Crystal record: Ta2TiFe3Co3Si3 (Imm2)

This crystal was modelled from TiFeCoSi (F-43m) by replacing 66.7% of the Ti by Ta in an ordered pattern.

Structure relaxed by r2SCAN in our DFT code. Relaxed separately: PBEsol (our DFT code).

Computing times, on virtual CPUs of a shared AMD EPYC server
Method | k-points | One run
r2SCAN (our DFT code) | 8×8×8 | 3.6 min on 2 CPUs
PBEsol (our DFT code) | 8×8×8 | 2.3 min on 2 CPUs
TM (VASP) | 8×8×8 | not given
PBEsol+DMFT (w2dynamics) | 8×8×8 | not given
One run is the wall time to compute the 12-atom cell from scratch, at fixed geometry with those k-points, plus any analysis of its bands, orbitals and charges, which differs between methods. DMFT's k-points and times are for primitive cells, which can have fewer atoms, and one run covers its bands and all the iterations of its loop.

r2SCAN tends to overstate a metal's moments. Bulk Ta2TiFe3Co3Si3 was computed with parallel spins. At its relaxed geometry under PBEsol, one antiparallel start ends about 30 meV per magnetic atom higher, and no other order was tried.

Property | Method and value
Formation energy (eV/atom) | r2SCAN gives −0.433, PBEsol gives −0.561
Spin moment per atom (μB) | r2SCAN gives 0.42, PBEsol gives 0.42
Volume per atom (Å³) | r2SCAN gives 12.09, PBEsol gives 11.93
Bulk modulus (GPa) | PBEsol gives 247

It has no band gap in r2SCAN. The hybrid HSE06 in our DFT code has no result, as its electronic state failed the program's own checks. The hybrid HISS in our DFT code has no result, as its electronic state failed the program's own checks. Dynamical mean-field theory (PBEsol+DMFT in w2dynamics; U = 7.3 eV and J = 0.88 eV on Co d; U = 6.6 eV and J = 0.82 eV on Fe d; U = 3.7 eV and J = 0.57 eV on Ti d) describes the paramagnet at 600 K. Such results depend on U and J. The paramagnet is a metal whose quasiparticles are damped, so its mass enhancement is rough. It has a mass enhancement of 2.1 and no large unscreened d moment.

At 0 K, r2SCAN finds no imaginary vibration at the zone centre. Its r2SCAN energy of mixing from TiFeCoSi and TaFeCoSi in the F-43m structure is +3 meV/atom.

The crystal is orthorhombic (Imm2). Its primitive cell in fractional coordinates:
a, b, c = 4.09, 5.783, 7.083 Å; α, β, γ = 65.91°, 73.22°, 90°
Si 0.0015 0.5013 0.9969
Si 0.3318 0.8315 0.3364
Si 0.6667 0.1669 0.6667
Ta 0.0004 0.0002 0.9992
Ta 0.3329 0.3328 0.3341
Ti 0.6667 0.6669 0.6667
Fe 0.5005 0.75 0.999
Fe 0.8328 0.0823 0.3343
Fe 0.1667 0.4175 0.6667
Co 0.5015 0.2538 0.9969
Co 0.8318 0.5841 0.3364
Co 0.1667 0.9126 0.6667